Relaxed structures: Ga3BP2Sb2

Shear strain was applied to Ga3BP2Sb2 between [100] and [010]. The strain is the decrease of the right angle between them, in hundredths of a radian. Indices refer to the conventional cell of the ordered crystal (Cm). On the hexagonal axes of the simpler crystal in which B and P aren't told apart, [010] is of the type <11-20> and [100] is of the type <10-10>. Only the atoms relaxed in the strained cells.

Ga3BP2Sb2 (Cm), +1.5% shear strain between [100] and [010], relaxed in r2SCAN (VASP):
8
Lattice="-3.4206 -1.9945 0 -3.3911 1.9435 0 2.2793 0.0171 -12.9923" pbc="T T T"
Ga -1.115 1.955 -12.965
Sb -4.534 -0.032 -10.307
B 0.007 0 -9.555
P 0.006 0.001 -7.59
Ga -2.265 -0.023 -6.811
Sb -2.266 -0.007 -4.178
Ga -4.538 -0.039 -3.076
P -4.543 -0.031 -0.735

Ga3BP2Sb2 (Cm), +1.5% shear strain between [100] and [010], relaxed in PBEsol (VASP):
8
Lattice="-3.4067 -1.9833 -0.0005 -3.3773 1.9325 -0.0005 2.2683 0.017 -12.9615" pbc="T T T"
Ga -4.516 -0.035 -12.924
Sb -4.518 -0.03 -10.274
B 0.005 -0.001 -9.54
P 0.004 -0.002 -7.58
Ga -2.256 -0.028 -6.809
Sb -2.259 -0.007 -4.182
Ga -4.521 -0.04 -3.057
P -4.523 -0.026 -0.725

Ga3BP2Sb2 (Cm), +3% shear strain between [100] and [010], relaxed in r2SCAN (VASP):
8
Lattice="-3.4354 -2.0201 0 -3.3763 1.9179 0 2.2793 0.0342 -12.9923" pbc="T T T"
Ga -1.095 1.948 -12.964
Sb -4.533 -0.061 -10.306
B 0.009 0.002 -9.555
P 0.009 -0.002 -7.59
Ga -2.262 -0.051 -6.812
Sb -2.274 -0.018 -4.179
Ga -4.547 -0.081 -3.075
P -4.539 -0.056 -0.735

Ga3BP2Sb2 (Cm), +3% shear strain between [100] and [010], relaxed in PBEsol (VASP):
8
Lattice="-3.4214 -2.0087 -0.0005 -3.3626 1.9071 -0.0005 2.2683 0.034 -12.9615" pbc="T T T"
Ga -4.515 -0.07 -12.922
Sb -4.519 -0.06 -10.273
B 0.006 -0.003 -9.541
P 0.005 -0.004 -7.58
Ga -2.255 -0.058 -6.813
Sb -2.26 -0.012 -4.184
Ga -4.522 -0.08 -3.055
P -4.523 -0.052 -0.723

Ga3BP2Sb2 (Cm), +4.5% shear strain between [100] and [010], relaxed in r2SCAN (VASP):
8
Lattice="-3.4501 -2.0456 0 -3.3615 1.8924 0 2.2793 0.0513 -12.9923" pbc="T T T"
Ga -1.082 1.938 -12.963
Sb -4.533 -0.093 -10.305
B 0.011 0.001 -9.555
P 0.011 -0.006 -7.591
Ga -2.259 -0.082 -6.815
Sb -2.277 -0.022 -4.181
Ga -4.549 -0.117 -3.074
P -4.541 -0.084 -0.734

Ga3BP2Sb2 (Cm), +4.5% shear strain between [100] and [010], relaxed in PBEsol (VASP):
8
Lattice="-3.4361 -2.0341 -0.0005 -3.3479 1.8817 -0.0005 2.2683 0.051 -12.9615" pbc="T T T"
Ga -4.515 -0.105 -12.92
Sb -4.52 -0.09 -10.271
B 0.007 -0.004 -9.541
P 0.005 -0.007 -7.581
Ga -2.253 -0.088 -6.817
Sb -2.261 -0.017 -4.187
Ga -4.523 -0.118 -3.053
P -4.524 -0.078 -0.722
